Relaxed structures: Pt5Pd2NiSi8

The amount of Ga in Pt5Pd2NiSi8 was varied, by putting it in place of one Si atom (site 1 of 8) in cells of 32 and 16 atoms. In each cell the atoms and the lattice relaxed.

Ga substituting for Si (site 1 of 8) in Pt5Pd2NiSi8 (Pm), 6.25% Ga, relaxed in PBE:
32
Lattice="-6.0231 3.5659 0.0033 6.0231 3.5659 -0.0033 0.0059 -3.5659 -11.1584" pbc="T T T"
Pt -1.195 -1.783 -11.116
Pt -4.866 0.012 -11.135
Pt 1.157 -0.012 -11.138
Pt -1.195 1.783 -11.091
Si 2.569 1.783 -10.134
Si -3.469 1.783 -10.049
Si -0.541 0 -9.305
Si -0.541 3.566 -9.305
Pt -4.069 -0.08 -8.4
Pt 1.954 0.08 -8.403
Ni -1.813 1.783 -8.371
Ni 4.19 1.783 -8.403
Si 0.422 1.783 -7.451
Ga 0.468 -1.783 -7.445
Si -2.465 -0.02 -6.664
Si 3.558 0.02 -6.667
Pt 1.186 0.028 -5.579
Pt -1.192 1.783 -5.638
Pt 4.803 1.783 -5.574
Pt 1.186 3.538 -5.579
Si -3.502 1.783 -4.635
Si 2.536 1.783 -4.594
Si -0.481 -0.002 -3.819
Si -0.481 3.568 -3.819
Pd -1.862 1.783 -2.799
Pd 4.161 1.783 -2.757
Pd -4.16 3.561 -2.778
Pd 1.863 3.57 -2.781
Si 0.468 1.783 -1.759
Si 0.474 5.349 -1.732
Si -2.54 3.572 -0.965
Si 3.483 3.559 -0.969

Ga substituting for Si (site 1 of 8) in Pt5Pd2NiSi8 (Pm), 12.5% Ga, relaxed in PBE:
16
Lattice="0 -3.5455 0 -6.0422 0 0.0098 0.0179 0 -11.2357" pbc="T T T"
Pt -1.189 -1.773 -11.185
Pt -4.874 0 -11.217
Si -3.455 -1.773 -10.163
Si -0.509 0 -9.37
Ni -1.825 -1.773 -8.464
Pt -4.018 0 -8.496
Ga -5.57 -1.773 -7.47
Si -2.48 0 -6.711
Pt -1.232 -1.773 -5.623
Pt -4.838 0 -5.576
Si -3.5 -1.773 -4.633
Si -0.484 0 -3.85
Pd -1.875 -1.773 -2.786
Pd -4.183 0 -2.778
Si -5.585 -1.773 -1.747
Si -2.558 0 -0.972
